Relaxed structures: Ca4As2O

The amount of Sn in Ca4As2O was varied, by putting it in place of one As atom in cells of 35 and 14 atoms. In each cell the atoms and the lattice relaxed.

Sn substituting for As in Ca4As2O (I4/mmm), 10% Sn, spin-polarized, relaxed in r2SCAN (VASP):
{"group": "I4", "cell": {"a": 10.235, "c": 15.447}, "sites": [["As", "2a", 0, 0, 0.7327], ["As", "8c", 0.0965, 0.2981, 0.9631], ["As", "8c", 0.0992, 0.2994, 0.2366], ["Ca", "2a", 0, 0, 0.2625], ["Ca", "2a", 0, 0, 0.9257], ["Ca", "4b", 0, 0.5, 0.1012], ["Ca", "8c", 0.0991, 0.7998, 0.099], ["Ca", "8c", 0.1022, 0.7951, 0.6017], ["Ca", "8c", 0.1026, 0.3063, 0.4276], ["Ca", "8c", 0.1034, 0.3021, 0.77], ["O", "2a", 0, 0, 0.1039], ["O", "8c", 0.1007, 0.3013, 0.605], ["Sn", "2a", 0, 0, 0.4607]]}

Sn substituting for As in Ca4As2O (I4/mmm), 10% Sn, spin-polarized, relaxed in PBEsol (VASP):
{"group": "I4", "cell": {"a": 10.125, "c": 15.378}, "sites": [["As", "2a", 0, 0, 0.5358], ["As", "8c", 0.0975, 0.2992, 0.7629], ["As", "8c", 0.0993, 0.2995, 0.0361], ["Ca", "2a", 0, 0, 0.0621], ["Ca", "2a", 0, 0, 0.7271], ["Ca", "4b", 0, 0.5, 0.4011], ["Ca", "8c", 0.0999, 0.7997, 0.8989], ["Ca", "8c", 0.1011, 0.7968, 0.4022], ["Ca", "8c", 0.1017, 0.3052, 0.227], ["Ca", "8c", 0.1029, 0.3013, 0.5698], ["O", "2a", 0, 0, 0.9023], ["O", "8c", 0.1007, 0.3009, 0.406], ["Sn", "2a", 0, 0, 0.259]]}

Sn substituting for As in Ca4As2O (I4/mmm), 25% Sn, relaxed in r2SCAN (VASP):
14
Lattice="-4.5736 4.5736 0 -4.5738 -4.5738 0 2.2869 2.2869 7.9699" pbc="T T T"
Ca -4.567 -2.306 0.048
Ca -6.879 0.006 0.048
Ca -2.268 -0.007 0.048
Ca -4.58 2.305 0.048
O -2.287 -2.287 0.237
O -2.287 2.287 0.174
As -4.574 0 2.147
As 0 0 2.142
Ca -2.287 2.287 2.574
Ca -2.287 -2.287 2.686
Ca -4.574 0 5.131
Ca 0 0 5.1
Sn -2.287 2.287 5.705
As -2.287 -2.287 5.792

Sn substituting for As in Ca4As2O (I4/mmm), 25% Sn, relaxed in PBEsol (VASP):
14
Lattice="-4.5334 4.5334 0 -4.5341 -4.5341 0 2.2671 2.2671 7.886" pbc="T T T"
Ca -4.527 -2.286 0.042
Ca -6.82 0.006 0.042
Ca -2.248 -0.007 0.042
Ca -4.54 2.286 0.042
O -2.267 -2.267 0.231
O -2.267 2.267 0.171
As -4.534 0 2.123
As 0 0 2.123
Ca -2.267 2.267 2.547
Ca -2.267 -2.267 2.659
Ca -4.534 0 5.087
Ca 0 0 5.059
Sn -2.267 2.267 5.645
As -2.267 -2.267 5.73
